Relaxed structures: Ti2Cl3I3

One point defect at a time was put into Ti2Cl3I3: Cl-on-I antisite (site 1 of 2); Xe interstitial. The perfect cell has 32 atoms. Its lattice was held, and the atoms relaxed.

Ti2Cl3I3 (Amm2), spin-polarized, relaxed in rVV10:
{"group": "Amm2", "cell": {"a": 6.021, "b": 11.663, "c": 6.925}, "sites": [["Cl", "2b", 0.5, 0, 0.2767], ["Cl", "4d", 0, 0.1416, 0.1585], ["I", "2a", 0, 0, 0.6582], ["I", "4e", 0.5, 0.1765, 0.8503], ["Ti", "4c", 0.2359, 0, 0.0008]]}

A neutral Cl-on-I antisite (site 1 of 2) in Ti2Cl3I3 (Amm2), 32-atom cell, spin-polarized, relaxed in rVV10:
{"group": "Amm2", "cell": {"a": 11.663, "b": 12.042, "c": 13.85}, "sites": [["Cl", "2a", 0, 0, 0.1376], ["Cl", "4c", 0.1433, 0, 0.4225], ["Cl", "4c", 0.1434, 0, 0.9156], ["Cl", "4c", 0.3585, 0, 0.6729], ["Cl", "4c", 0.3586, 0, 0.1732], ["Cl", "4d", 0, 0.2484, 0.3621], ["Cl", "4e", 0.5, 0.25, 0.1136], ["I", "2a", 0, 0, 0.6714], ["I", "2b", 0.5, 0, 0.4228], ["I", "2b", 0.5, 0, 0.9227], ["I", "8f", 0.1731, 0.2455, 0.0778], ["I", "8f", 0.3237, 0.25, 0.8272], ["Ti", "4d", 0, 0.114, 0.9956], ["Ti", "4d", 0, 0.1156, 0.5], ["Ti", "4e", 0.5, 0.1186, 0.2517], ["Ti", "4e", 0.5, 0.1186, 0.7516]]}

A neutral Cl-on-I antisite (site 1 of 2) in Ti2Cl3I3 (Amm2), 32-atom cell, spin-polarized, relaxed in r2SCAN+D3(BJ):
{"group": "Amm2", "cell": {"a": 11.767, "b": 11.995, "c": 13.962}, "sites": [["Cl", "2a", 0, 0, 0.134], ["Cl", "4c", 0.1412, 0, 0.9166], ["Cl", "4c", 0.1413, 0, 0.4253], ["Cl", "4c", 0.3597, 0, 0.174], ["Cl", "4c", 0.3597, 0, 0.6738], ["Cl", "4d", 0, 0.2478, 0.3658], ["Cl", "4e", 0.5, 0.25, 0.1181], ["I", "2a", 0, 0, 0.6683], ["I", "2b", 0.5, 0, 0.4194], ["I", "2b", 0.5, 0, 0.9193], ["I", "8f", 0.1683, 0.2451, 0.0766], ["I", "8f", 0.3289, 0.25, 0.8259], ["Ti", "4d", 0, 0.1116, 0.9946], ["Ti", "4d", 0, 0.1137, 0.5001], ["Ti", "4e", 0.5, 0.1134, 0.251], ["Ti", "4e", 0.5, 0.1135, 0.7509]]}

A neutral Xe interstitial in Ti2Cl3I3 (Amm2), 32-atom cell, spin-polarized, relaxed in rVV10:
33
Lattice="6.021 0 6.9251 6.021 0 -6.9251 0 11.6635 0" pbc="T T T"
Cl 6.064 7.146 -5.022
I 6.058 0.829 -4.757
Cl 6.064 4.087 -4.737
Ti 4.638 5.728 -3.659
Ti 7.49 5.729 -3.659
Xe 6.061 9.604 -2.966
I 3.06 3.555 -2.837
I 9.068 3.556 -2.837
I 3.03 7.603 -2.246
I 9.097 7.605 -2.248
Cl 3.115 11.408 -1.836
Cl 9.002 11.408 -1.836
I 6.064 5.531 -1.293
Cl 6.058 1.234 -1.225
Ti 1.565 0.173 -0.019
Ti 10.551 0.173 -0.019
Ti 4.479 0.051 0.22
Ti 7.637 0.05 0.22
Cl 6.058 9.837 0.183
I 3.129 2.378 0.62
I 8.988 2.378 0.62
Cl 3.127 5.989 1.437
Cl 9.001 5.989 1.438
I 2.857 9.878 1.457
I 9.26 9.878 1.458
Cl 6.063 4.255 2.057
I 6.058 0.656 2.484
Cl 6.064 7.522 2.546
Ti 4.661 5.729 3.362
Ti 7.466 5.728 3.362
Cl 6.058 1.668 5.659
I 6.063 5.39 5.706
Cl 6.058 10.115 6.049
